Relaxed structures: La4Pt3Au

One point defect at a time was put into La4Pt3Au: Pt-on-La antisite (next to 7 Pt); Au-on-La antisite (next to 7 Pt); Au-on-Pt antisite (site 3 of 3). The perfect cell has 32 atoms. Its lattice was held, and the atoms relaxed.

La4Pt3Au (Pmm2), relaxed in r2SCAN:
{"group": "Pmm2", "cell": {"a": 3.999, "b": 4.602, "c": 11.249}, "sites": [["Au", "1d", 0.5, 0.5, 0.9508], ["La", "1a", 0, 0, 0.9999], ["La", "1b", 0, 0.5, 0.7209], ["La", "1c", 0.5, 0, 0.4988], ["La", "1d", 0.5, 0.5, 0.2362], ["Pt", "1a", 0, 0, 0.2699], ["Pt", "1b", 0, 0.5, 0.4549], ["Pt", "1c", 0.5, 0, 0.7722]]}

A neutral Pt-on-La antisite (next to 7 Pt) in La4Pt3Au (Pmm2), 32-atom cell, relaxed in r2SCAN:
{"group": "Fmm2", "cell": {"a": 9.205, "b": 15.998, "c": 22.499}, "sites": [["Au", "8b", 0.25, 0.25, 0.4065], ["Au", "8d", 0.2449, 0, 0.3966], ["La", "4a", 0, 0, 0.625], ["La", "8b", 0.25, 0.25, 0.258], ["La", "8c", 0, 0.1241, 0.8699], ["La", "8c", 0, 0.1251, 0.382], ["La", "8c", 0, 0.2475, 0.6264], ["La", "8d", 0.2258, 0, 0.2502], ["La", "16e", 0.2277, 0.1186, 0.0214], ["Pt", "4a", 0, 0, 0.0924], ["Pt", "4a", 0, 0, 0.4926], ["Pt", "4a", 0, 0, 0.9681], ["Pt", "8c", 0, 0.1214, 0.7382], ["Pt", "8c", 0, 0.1336, 0.2431], ["Pt", "8c", 0, 0.2451, 0.4926], ["Pt", "16e", 0.2474, 0.1251, 0.1505]]}

A neutral Au-on-La antisite (next to 7 Pt) in La4Pt3Au (Pmm2), 32-atom cell, relaxed in r2SCAN:
{"group": "Fmm2", "cell": {"a": 9.205, "b": 15.998, "c": 22.499}, "sites": [["Au", "4a", 0, 0, 0.1054], ["Au", "8b", 0.25, 0.25, 0.4046], ["Au", "8d", 0.2457, 0, 0.3976], ["La", "4a", 0, 0, 0.6255], ["La", "8b", 0.25, 0.25, 0.2577], ["La", "8c", 0, 0.1232, 0.8712], ["La", "8c", 0, 0.1255, 0.3798], ["La", "8c", 0, 0.2493, 0.6264], ["La", "8d", 0.2285, 0, 0.2503], ["La", "16e", 0.2357, 0.1209, 0.0194], ["Pt", "4a", 0, 0, 0.4917], ["Pt", "4a", 0, 0, 0.974], ["Pt", "8c", 0, 0.1218, 0.7387], ["Pt", "8c", 0, 0.1327, 0.2423], ["Pt", "8c", 0, 0.2468, 0.4919], ["Pt", "16e", 0.2492, 0.1245, 0.1493]]}

A neutral Au-on-Pt antisite (site 3 of 3) in La4Pt3Au (Pmm2), 32-atom cell, relaxed in r2SCAN:
{"group": "Fmm2", "cell": {"a": 9.205, "b": 15.998, "c": 22.499}, "sites": [["Au", "4a", 0, 0, 0.9877], ["Au", "8b", 0.25, 0.25, 0.3991], ["Au", "8d", 0.2495, 0, 0.8998], ["La", "4a", 0, 0, 0.1288], ["La", "4a", 0, 0, 0.6265], ["La", "8b", 0.25, 0.25, 0.2566], ["La", "8c", 0, 0.1249, 0.3737], ["La", "8c", 0, 0.1264, 0.8736], ["La", "8c", 0, 0.2473, 0.126], ["La", "8d", 0.248, 0, 0.7575], ["La", "16e", 0.241, 0.1272, 0.5147], ["Pt", "4a", 0, 0, 0.4892], ["Pt", "8c", 0, 0.1242, 0.2401], ["Pt", "8c", 0, 0.1257, 0.74], ["Pt", "8c", 0, 0.2461, 0.9893], ["Pt", "16e", 0.2485, 0.125, 0.6475]]}
